Relaxed structures: FeCo4In5

A uniaxial stress strained FeCo4In5 along [110]. Positive strain is tensile. The atoms and the rest of the lattice relaxed, so that the only stress is the imposed one.

FeCo4In5 (P4/mmm), -0.8% uniaxial strain along [110], spin-polarized, relaxed in PBEsol (VASP):
{"group": "Cmmm", "cell": {"a": 4.287, "b": 4.314, "c": 15.908}, "sites": [["Co", "4k", 0, 0, 0.2054], ["Co", "4k", 0, 0, 0.402], ["Fe", "2a", 0, 0, 0], ["In", "2c", 0, 0.5, 0.5], ["In", "4l", 0, 0.5, 0.1065], ["In", "4l", 0, 0.5, 0.3034]]}

FeCo4In5 (P4/mmm), +0.8% uniaxial strain along [110], spin-polarized, relaxed in PBEsol (VASP):
{"group": "Cmmm", "cell": {"a": 4.328, "b": 4.357, "c": 15.689}, "sites": [["Co", "4k", 0, 0, 0.2052], ["Co", "4k", 0, 0, 0.4021], ["Fe", "2a", 0, 0, 0], ["In", "2c", 0, 0.5, 0.5], ["In", "4l", 0, 0.5, 0.1063], ["In", "4l", 0, 0.5, 0.3034]]}

FeCo4In5 (P4/mmm), +1.6% uniaxial strain along [110], spin-polarized, relaxed in PBEsol (VASP):
{"group": "Cmmm", "cell": {"a": 4.332, "b": 4.391, "c": 15.593}, "sites": [["Co", "4k", 0, 0, 0.2052], ["Co", "4k", 0, 0, 0.4021], ["Fe", "2a", 0, 0, 0], ["In", "2c", 0, 0.5, 0.5], ["In", "4l", 0, 0.5, 0.1062], ["In", "4l", 0, 0.5, 0.3033]]}

FeCo4In5 (P4/mmm), +1.6% uniaxial strain along [110], other dimensions held, spin-polarized, relaxed in PBEsol (VASP):
{"group": "Cmmm", "cell": {"a": 4.322, "b": 4.391, "c": 15.793}, "sites": [["Co", "4k", 0, 0, 0.2056], ["Co", "4k", 0, 0, 0.4022], ["Fe", "2a", 0, 0, 0], ["In", "2c", 0, 0.5, 0.5], ["In", "4l", 0, 0.5, 0.1069], ["In", "4l", 0, 0.5, 0.3037]]}
